Relaxed structures: MgCl2

A second layer was laid on a sheet of MgCl2, in different stackings. The atoms and the in-plane lattice relaxed, and the threefold axis kept the layers from sliding.

A sheet of MgCl2, relaxed in PBE+D3(BJ):
3
Lattice="3.625 0 0 -1.8125 3.1394 0 0 0 15.7513" pbc="T T F"
Cl 1.813 1.046 6.493
Mg 0 0 7.876
Cl 0 2.093 9.258

A sheet of MgCl2, two layers, parallel, Cl over Cl, relaxed in PBE+D3(BJ):
6
Lattice="3.6215 0 0 -1.8108 3.1363 0 0 0 22.2298" pbc="T T F"
Cl 1.811 1.045 6.533
Mg 0 0 7.916
Cl 0 2.091 9.297
Cl 0 2.091 12.933
Mg 1.811 1.045 14.314
Cl 0 0 15.697

A sheet of MgCl2, two layers, parallel, Cl over Mg, relaxed in PBE+D3(BJ):
6
Lattice="3.6252 0 0 -1.8126 3.1395 0 0 0 21.5298" pbc="T T F"
Cl 1.813 1.047 6.443
Mg 0 0 7.825
Cl 0 2.093 9.201
Cl 0 0 12.328
Mg 0 2.093 13.705
Cl 1.813 1.047 15.087

A sheet of MgCl2, two layers, parallel, Cl over a deeper Cl, relaxed in PBE+D3(BJ):
6
Lattice="3.6246 0 0 -1.8123 3.139 0 0 0 21.5298" pbc="T T F"
Cl 1.812 1.046 6.448
Mg 0 0 7.83
Cl 0 2.093 9.207
Cl 1.812 1.046 12.323
Mg 0 0 13.7
Cl 0 2.093 15.082

A sheet of MgCl2, two layers, turned 180°, Cl over Cl, relaxed in PBE+D3(BJ):
6
Lattice="3.6215 0 0 -1.8108 3.1363 0 0 0 22.2298" pbc="T T F"
Cl 1.811 1.045 6.533
Mg 0 0 7.916
Cl 0 2.091 9.297
Cl 0 2.091 12.933
Mg 0 0 14.314
Cl 1.811 1.045 15.697
